Relaxed structures: Cu4InGa3O8

In Cu4InGa3O8, one Cu atom in 8 (site 1 of 2) was replaced by Zn or Hg. All runs used one cell of 32 atoms, in which the atoms and the lattice relaxed.

Cu4InGa3O8 (P2/m), relaxed in PBEsol:
{"group": "P2/m", "cell": {"a": 5.312, "b": 3.048, "c": 11.438, "beta": 90.25}, "sites": [["Cu", "2m", 0.3138, 0, 0.7551], ["Cu", "2n", 0.1509, 0.5, 0.2471], ["Ga", "1a", 0, 0, 0], ["Ga", "1c", 0, 0, 0.5], ["Ga", "1e", 0.5, 0.5, 0], ["In", "1h", 0.5, 0.5, 0.5], ["O", "2m", 0.3092, 0, 0.5951], ["O", "2m", 0.3322, 0, 0.9151], ["O", "2n", 0.1472, 0.5, 0.4077], ["O", "2n", 0.1666, 0.5, 0.0864]]}

Cu4InGa3O8 (P2/m), relaxed in r2SCAN+D3(BJ):
{"group": "P2/m", "cell": {"a": 5.282, "b": 3.03, "c": 11.451, "beta": 90.25}, "sites": [["Cu", "2m", 0.3158, 0, 0.755], ["Cu", "2n", 0.1528, 0.5, 0.2471], ["Ga", "1a", 0, 0, 0], ["Ga", "1c", 0, 0, 0.5], ["Ga", "1e", 0.5, 0.5, 0], ["In", "1h", 0.5, 0.5, 0.5], ["O", "2m", 0.309, 0, 0.5949], ["O", "2m", 0.3323, 0, 0.9153], ["O", "2n", 0.1471, 0.5, 0.408], ["O", "2n", 0.1667, 0.5, 0.0861]]}

Zn substituting for Cu (site 1 of 2) in Cu4InGa3O8 (P2/m), 1 in 8, relaxed in r2SCAN:
32
Lattice="0 -6.1027 0 5.3337 -3.0513 0.0061 0.0137 3.0513 11.5245" pbc="T T T"
Ga 0.007 -6.099 0.026
Ga 2.671 -4.577 0.01
Ga 0.007 -3.055 0.026
Ga 2.676 -1.526 0.021
O 4.457 -7.628 1.002
O 1.78 -6.099 0.977
O 4.456 -4.577 0.992
O 1.78 -3.055 0.977
Cu 1.683 -6.107 2.824
Cu 4.554 -4.577 2.847
Cu 1.683 -3.047 2.824
Cu 4.547 -7.628 2.859
O 4.577 -4.577 4.702
O 1.666 -3.044 4.669
O 4.567 -1.526 4.714
O 1.666 -0.007 4.669
In 2.696 -4.577 5.731
Ga 0.024 -3.048 5.74
Ga 0.024 -0.003 5.74
In 2.689 -1.526 5.765
O 0.833 -4.577 6.813
O 0.81 -1.526 6.827
O 3.713 -6.096 6.857
O 3.713 -3.058 6.857
Cu 3.703 -3.035 8.708
Cu 0.791 -1.526 8.679
Cu 3.703 -0.017 8.708
Zn 0.424 1.526 8.679
O 0.898 -1.526 10.532
O 0.915 1.526 10.539
O 3.575 -3.056 10.557
O 3.575 0.005 10.557

Zn substituting for Cu (site 1 of 2) in Cu4InGa3O8 (P2/m), 1 in 8, relaxed in PBEsol:
32
Lattice="0 -6.1127 0 5.3438 -3.0563 0.0063 0.0142 3.0563 11.4961" pbc="T T T"
Ga 2.675 -4.584 0.009
Ga 0.005 -3.061 0.028
Ga 2.681 -1.528 0.024
Ga 0.005 0.004 0.028
O 4.464 -7.641 1.006
O 1.782 -6.11 0.977
O 4.462 -4.584 0.995
O 1.782 -3.059 0.977
Cu 1.679 -6.117 2.815
Cu 4.568 -4.584 2.84
Cu 1.679 -3.052 2.815
Cu 4.562 -7.641 2.852
O 4.586 -4.584 4.684
O 1.67 -3.05 4.651
O 4.576 -1.528 4.697
O 1.67 -0.006 4.651
In 2.703 -4.585 5.716
Ga 0.024 -3.053 5.724
Ga 0.024 -0.004 5.724
In 2.694 -1.528 5.751
O 0.834 -4.585 6.803
O 0.811 -1.528 6.817
O 3.722 -6.108 6.851
O 3.722 -3.061 6.851
Cu 3.714 -3.045 8.688
Cu 0.784 -1.528 8.659
Cu 3.714 -0.012 8.688
Zn 0.444 1.528 8.657
O 3.584 -3.06 10.524
O 0.898 -1.528 10.5
O 3.584 0.003 10.524
O 0.911 1.528 10.506

Zn substituting for Cu (site 1 of 2) in Cu4InGa3O8 (P2/m), 1 in 8, relaxed in r2SCAN+D3(BJ):
32
Lattice="0 -6.0726 0 5.3085 -3.0363 0.006 0.0135 3.0363 11.5099" pbc="T T T"
Ga 0.007 -6.069 0.025
Ga 2.659 -4.554 0.01
Ga 0.007 -3.04 0.025
Ga 2.663 -1.518 0.022
O 4.436 -7.591 1.003
O 1.773 -6.068 0.978
O 4.433 -4.554 0.993
O 1.773 -3.041 0.978
Cu 1.681 -6.076 2.819
Cu 4.527 -4.554 2.844
Cu 1.681 -3.032 2.819
Cu 4.52 -7.591 2.855
O 4.556 -4.554 4.693
O 1.658 -3.028 4.658
O 4.545 -1.518 4.705
O 1.658 -0.008 4.658
In 2.684 -4.554 5.721
Ga 0.024 -3.034 5.733
Ga 0.024 -0.003 5.733
In 2.676 -1.518 5.758
O 0.831 -4.554 6.802
O 0.806 -1.518 6.82
O 3.695 -6.066 6.851
O 3.695 -3.043 6.851
Cu 3.68 -3.021 8.698
Cu 0.791 -1.518 8.669
Cu 3.68 -0.016 8.698
Zn 0.42 1.518 8.668
O 3.557 -3.041 10.543
O 0.895 -1.518 10.518
O 3.557 0.005 10.543
O 0.913 1.518 10.529

Hg substituting for Cu (site 1 of 2) in Cu4InGa3O8 (P2/m), 1 in 8, relaxed in r2SCAN:
32
Lattice="0 -6.0915 0 5.3319 -3.0457 0.023 0.0497 3.0457 11.6884" pbc="T T T"
Ga 2.692 -4.569 0.017
Ga 2.71 -7.614 0.083
Ga 0.031 -6.082 0.078
Ga 0.031 -3.055 0.078
O 1.821 -6.054 1.035
O 4.435 -4.569 1.045
O 1.821 -3.084 1.035
O 4.473 -7.614 1.052
Cu 4.492 -7.614 2.915
Cu 1.749 -6.099 2.874
Cu 4.528 -4.569 2.894
Cu 1.749 -3.038 2.874
O 1.689 -3.004 4.711
O 1.689 -0.042 4.711
O 4.594 -4.569 4.752
O 4.512 -1.523 4.76
In 2.714 -4.569 5.74
Ga 5.354 -6.085 5.786
Ga 5.354 -3.052 5.786
In 2.683 -1.523 5.905
O 0.828 -4.569 6.681
O 0.796 -1.523 6.92
O 3.706 -6.059 6.957
O 3.706 -3.078 6.957
Cu 3.67 -3.14 8.841
Cu 0.813 -1.523 8.809
Cu 3.67 0.094 8.841
Hg 0.5 1.523 8.806
O 3.63 -3.063 10.725
O 0.947 -1.523 10.697
O 3.63 0.017 10.725
O 0.992 1.523 10.916

Hg substituting for Cu (site 1 of 2) in Cu4InGa3O8 (P2/m), 1 in 8, relaxed in PBEsol:
32
Lattice="0 -6.1057 0 5.3361 -3.0528 0.0184 0.0399 3.0528 11.6535" pbc="T T T"
Ga 2.705 -7.632 0.08
Ga 0.014 -6.091 0.081
Ga 0.014 -3.067 0.081
O 1.809 -6.077 1.027
O 4.432 -4.579 1.039
O 1.809 -3.082 1.027
O 4.463 -7.632 1.056
Cu 4.486 -7.632 2.908
Cu 1.735 -6.125 2.862
Cu 4.53 -4.579 2.877
Cu 1.735 -3.034 2.862
O 4.587 -4.579 4.723
O 1.682 -3.014 4.695
O 4.513 -1.526 4.743
O 1.682 -0.039 4.695
In 2.71 -4.579 5.724
Ga 5.347 -6.094 5.761
Ga 5.347 -3.065 5.761
In 2.68 -1.526 5.895
O 0.814 -4.579 6.687
O 3.71 -6.075 6.946
O 3.71 -3.084 6.946
O 0.786 -1.526 6.907
Cu 3.697 -3.132 8.813
Cu 0.784 -1.526 8.783
Cu 3.697 0.08 8.813
Hg 0.646 1.526 8.774
O 3.623 -3.067 10.68
O 0.925 -1.526 10.658
O 3.623 0.014 10.68
O 0.959 1.526 10.856
Ga 2.723 -1.526 11.659

Hg substituting for Cu (site 1 of 2) in Cu4InGa3O8 (P2/m), 1 in 8, relaxed in r2SCAN+D3(BJ):
32
Lattice="0 -6.0629 0 5.3069 -3.0314 0.0232 0.0501 3.0314 11.6728" pbc="T T T"
Ga 2.68 -4.547 0.014
Ga 2.698 -7.579 0.086
Ga 0.03 -6.053 0.078
Ga 0.03 -3.041 0.078
O 1.813 -6.025 1.035
O 4.414 -4.547 1.045
O 1.813 -3.069 1.035
O 4.452 -7.579 1.054
Cu 4.467 -7.579 2.912
Cu 1.743 -6.07 2.87
Cu 4.504 -4.547 2.889
Cu 1.743 -3.024 2.87
O 4.573 -4.547 4.742
O 1.68 -2.989 4.702
O 1.68 -0.042 4.702
O 4.489 -1.516 4.752
In 2.701 -4.547 5.73
Ga 5.327 -6.056 5.778
Ga 5.327 -3.038 5.778
In 2.67 -1.516 5.901
O 0.824 -4.547 6.673
O 0.789 -1.516 6.913
O 3.688 -6.03 6.952
O 3.688 -3.064 6.952
Cu 3.65 -3.124 8.83
Cu 0.811 -1.516 8.797
Cu 3.65 0.093 8.83
Hg 0.515 1.516 8.794
O 3.615 -3.048 10.709
O 0.944 -1.516 10.681
O 3.615 0.016 10.709
O 0.989 1.516 10.901
